Computed properties of SrCu2F6 (P-31m)

SrCu2F6 was modelled from SrNi2F6 (P-31m) by replacing Ni by Cu.

r2SCAN: meta-GGA DFT (our DFT code), gave the structure
PBEsol: plane-wave DFT (our DFT code), relaxed for itself
PET-OMat-S: machine-learned potential, relaxed for itself

Computing times, on virtual CPUs of a shared AMD EPYC server
Method | k-points | One run
r2SCAN (our DFT code) | 7×7×6 | 77 s on 1 CPU
r2SCAN (VASP) | 7×7×6 | not given
PBEsol (our DFT code) | 7×7×6 | 44 s on 1 CPU
r2SCAN+rVV10 (our DFT code) | 7×7×6 | 36 s on 1 CPU
r2SCAN0 (VASP) | 3×3×3 | not given
PET-OMat-S | n/a | under 1 s on 1 CPU
PBEsol+DMFT (w2dynamics) | 8×8×8 | not given
One run is the wall time to compute the 9-atom cell from scratch, at fixed geometry with those k-points, plus any analysis of its bands, orbitals and charges, which differs between methods. Semilocal runs correct the energies, forces and stresses of r2SCAN0 (VASP) for a coarse k-mesh, and a single run's time leaves them out. DMFT's k-points and times are for primitive cells, which can have fewer atoms, and one run covers its bands and all the iterations of its loop.

A machine-learned potential finds that this structure, once disturbed, distorts and gains at least 22 meV per atom. r2SCAN often misses the gap of magnetic compounds like this one. Bulk SrCu2F6 was computed with parallel spins. At its relaxed geometry under PBEsol, the lower of two antiparallel starts ends within 15 meV per magnetic atom, so the true order is left open.

The crystal is trigonal (P-31m). Its primitive cell in POSCAR format:
SrCu2F6
1.0
5.3415 0 0
-2.6707 4.6259 0
0 0 5.0886
F Cu Sr
6 2 1
Direct
0.368 0 0.2871
0.632 0 0.7129
0 0.368 0.2871
0 0.632 0.7129
0.632 0.632 0.2871
0.368 0.368 0.7129
0.3333 0.6667 0.5
0.6667 0.3333 0.5
0 0 0

Property | r2SCAN | PBEsol | PET-OMat-S
Formation energy (eV/atom) | −2.545 | −2.256 | n/a
Spin moment per atom (μB) | 0.22 | 0.22 | n/a
Volume per atom (Å³) | 13.97 | 13.90 | 14.49
Bulk modulus (GPa) | n/a | 72 | n/a

It has no band gap in r2SCAN. The hybrid r2SCAN0 in our DFT code has no result, as its electronic state failed the program's own checks. The hybrid HSE06 in our DFT code has no result, as its electronic state failed the program's own checks. Dynamical mean-field theory (PBEsol+DMFT in w2dynamics; U = 9.4 eV and J = 0.98 eV on Cu d; a static U of 12 eV on F p) describes the paramagnet at 600 K. Such results depend on U and J, and a gap is typically 0.6 eV off. The paramagnet is an insulator, whose states are 72% Cu d just below the gap and 96% just above. It has a gap of about 6.5 eV and unscreened d moments of up to 1.0 μB.

At 0 K, r2SCAN finds it unstable, with imaginary vibration at the zone centre (down to 1737i cm⁻¹), though PBEsol finds no imaginary vibration at the zone centre.